Computed properties of Li2AuInCl6 (R3)

This crystal was modelled from Li2AgInCl6 (R3) by replacing Ag by Au.

Method
Our DFT code relaxed the cell in r2SCAN, with our DFT code's soft PAW datasets, plane waves to 500 eV, Gaussian smearing of 0.02 eV. That geometry also served for the hybrid HSE06 (our DFT code). A copy was also relaxed with PBEsol (our DFT code).

Computing times, on virtual CPUs of a shared Intel Xeon server
Method | k-points | One run
r2SCAN (our DFT code) | 5×5×5 | 3.1 min on 1 CPU
PBEsol (our DFT code) | 5×5×5 | 66 s on 1 CPU
rSCAN (VASP) | 5×5×5 | not given
MN15-L (VASP) | 5×5×5 | not given
HSE06 (our DFT code) | 3×3×3 | 2.4 min on 1 CPU
DD-r2SCANH (our DFT code) | 3×3×3 | 3.6 min on 1 CPU
One run is the wall time to compute the 10-atom cell from scratch, at fixed geometry with those k-points, plus any analysis of its bands, orbitals and charges, which differs between methods. One run of DD-r2SCANH (our DFT code) leaves out the run for its permittivity.

An atom moved by 0.9 Å as the cell relaxed, so its bonds may not be those that it was built with. A machine-learned potential finds that this structure, once disturbed, distorts and gains at least 21 meV per atom.

Structure
Trigonal, R3 (No. 146, hexagonal axes), with a = 6.522 Å, c = 17.969 Å
Li 3a (0, 0, 0.0050), 3a (0, 0, 0.4762)
Cl 9b (0.3311, 0.0074, 0.0809), 9b (0.0127, 0.6289, 0.2517)
Au 3a (0, 0, 0.2523)
In 3a (0, 0, 0.6783)

Properties
Property | r2SCAN | HSE06 | PBEsol
Band gap (eV) | 2.46 | 3.35 | 1.97
Formation energy (eV/atom) | −1.387 | n/a | −1.201
Volume per atom (Å³) | 22.07 | n/a | 21.46
Mean static permittivity | 10.7 | n/a | 10.3
Bulk modulus (GPa) | n/a | n/a | 24

In r2SCAN the gap is nearly direct; the valence edge is mainly Au d and Cl p. The hybrid DD-r2SCANH in our DFT code disagrees on the band gap, giving 4.70 eV. The machine-learned potential MACE-MPA-0 disagrees on the volume per atom, giving 24.38 Å³.

Stability
At 0 K, r2SCAN finds no imaginary vibration at the zone centre, though the machine-learned potential MACE-MPA-0 finds almost no stiffness against one strain.